Relaxed structures: Sr2Ir3AgGa4

One point defect at a time was put into Sr2Ir3AgGa4: Ir vacancy (4-fold site); O interstitial. The perfect cell has 30 atoms. Its lattice was held, and the atoms relaxed.

Sr2Ir3AgGa4 (P-4m2), relaxed in r2SCAN:
{"group": "P-4m2", "cell": {"a": 4.353, "c": 10.302}, "sites": [["Ag", "1b", 0.5, 0.5, 0], ["Ga", "1c", 0.5, 0.5, 0.5], ["Ga", "1d", 0, 0, 0.5], ["Ga", "2g", 0, 0.5, 0.1315], ["Ir", "1a", 0, 0, 0], ["Ir", "2g", 0, 0.5, 0.374], ["Sr", "2g", 0, 0.5, 0.7474]]}

Sr2Ir3AgGa4 (P-4m2), relaxed in PBEsol:
{"group": "P-4m2", "cell": {"a": 4.305, "c": 10.332}, "sites": [["Ag", "1b", 0.5, 0.5, 0], ["Ga", "1c", 0.5, 0.5, 0.5], ["Ga", "1d", 0, 0, 0.5], ["Ga", "2g", 0, 0.5, 0.1324], ["Ir", "1a", 0, 0, 0], ["Ir", "2g", 0, 0.5, 0.373], ["Sr", "2g", 0, 0.5, 0.7471]]}

A neutral Ir vacancy (4-fold site) in Sr2Ir3AgGa4 (P-4m2), 30-atom cell, relaxed in r2SCAN:
{"group": "C222", "cell": {"a": 6.157, "b": 18.47, "c": 10.302}, "sites": [["Ag", "2b", 0, 0.5, 0], ["Ag", "4g", 0, 0.1674, 0], ["Ga", "2c", 0, 0.5, 0.5], ["Ga", "2d", 0, 0, 0.5], ["Ga", "4h", 0, 0.1673, 0.5], ["Ga", "4h", 0, 0.3335, 0.5], ["Ga", "4k", 0.25, 0.25, 0.1303], ["Ga", "8l", 0.2338, 0.4117, 0.8628], ["Ir", "4g", 0, 0.3349, 0], ["Ir", "4k", 0.25, 0.25, 0.3728], ["Ir", "8l", 0.2484, 0.0836, 0.6256], ["Sr", "4k", 0.25, 0.25, 0.7453], ["Sr", "8l", 0.2452, 0.0831, 0.253]]}

A neutral Ir vacancy (4-fold site) in Sr2Ir3AgGa4 (P-4m2), 30-atom cell, relaxed in PBEsol:
{"group": "C222", "cell": {"a": 6.089, "b": 18.264, "c": 10.332}, "sites": [["Ag", "2b", 0, 0.5, 0], ["Ag", "4g", 0, 0.169, 0], ["Ga", "2c", 0, 0.5, 0.5], ["Ga", "2d", 0, 0, 0.5], ["Ga", "4h", 0, 0.1666, 0.5], ["Ga", "4h", 0, 0.3344, 0.5], ["Ga", "4k", 0.25, 0.25, 0.1331], ["Ga", "8l", 0.2395, 0.4125, 0.8651], ["Ir", "4g", 0, 0.3346, 0], ["Ir", "4k", 0.25, 0.25, 0.3734], ["Ir", "8l", 0.248, 0.0831, 0.628], ["Sr", "4k", 0.25, 0.25, 0.7443], ["Sr", "8l", 0.2479, 0.0833, 0.2529]]}

A neutral O interstitial in Sr2Ir3AgGa4 (P-4m2), 30-atom cell, relaxed in r2SCAN:
31
Lattice="-4.3535 -4.3535 0 -4.3535 8.707 0 0 0 -10.3018" pbc="T T T"
Ir -4.349 -0.007 -10.275
Ag -2.194 2.146 -10.297
Ga -6.532 4.34 -9.262
Ga -2.178 0.015 -8.876
Ga -2.163 4.267 -8.877
O -6.548 2.953 -7.967
Sr -4.31 -2.22 -7.688
Sr -4.371 2.111 -7.69
Sr -4.377 6.462 -7.724
Ir -2.134 -0.037 -6.402
Ir -2.209 4.24 -6.386
Ir -6.539 4.338 -6.4
Ga -4.348 -0.005 -5.164
Ga -6.544 2.094 -5.083
Ga -2.165 2.111 -5.116
Ga -8.668 4.384 -5.107
Ga -4.398 4.385 -5.112
Ga -6.53 6.477 -5.127
Ir -4.354 2.183 -3.876
Ir -4.365 -2.128 -3.812
Ir -4.345 6.578 -3.823
Sr -2.174 -0.008 -2.625
Sr -2.173 4.333 -2.621
Sr -6.536 4.351 -2.583
Ga -4.332 2.154 -1.399
Ga -4.369 -2.164 -1.341
Ga -4.362 6.521 -1.347
Ir -0.088 0.006 -0.069
Ag -6.496 2.008 -0.092
Ir -4.26 4.319 -0.066
Ag -2.194 -2.077 -0.001

A neutral O interstitial in Sr2Ir3AgGa4 (P-4m2), 30-atom cell, relaxed in PBEsol:
31
Lattice="-4.3053 -4.3053 0 -4.3048 8.6101 0 0 0 -10.3316" pbc="T T T"
Ir -4.303 0 -10.309
Ag -2.17 2.133 -10.329
Ga -6.463 4.31 -9.183
Ga -2.147 0.009 -8.912
Ga -2.143 4.247 -8.901
O -6.469 2.816 -7.965
Sr -4.269 -2.183 -7.712
Sr -4.285 2.08 -7.709
Sr -4.357 6.391 -7.735
Ir -6.469 4.28 -6.462
Ir -2.111 -0.029 -6.442
Ir -2.179 4.193 -6.418
Ga -4.296 -0.009 -5.179
Ga -6.463 6.398 -5.162
Ga -6.47 2.078 -5.118
Ga -2.137 2.093 -5.123
Ga -8.571 4.342 -5.133
Ga -4.35 4.33 -5.138
Ir -4.309 2.155 -3.875
Ir -4.307 -2.108 -3.811
Ir -4.302 6.504 -3.841
Sr -2.147 -0.01 -2.637
Sr -6.461 4.303 -2.595
Sr -2.156 4.296 -2.628
Ga -4.32 -2.141 -1.352
Ga -4.29 2.136 -1.408
Ga -4.31 6.447 -1.372
Ir -0.069 0.001 -0.057
Ag -6.433 2.038 -0.076
Ir -4.229 4.28 -0.051
Ag -2.164 -2.075 -0.015
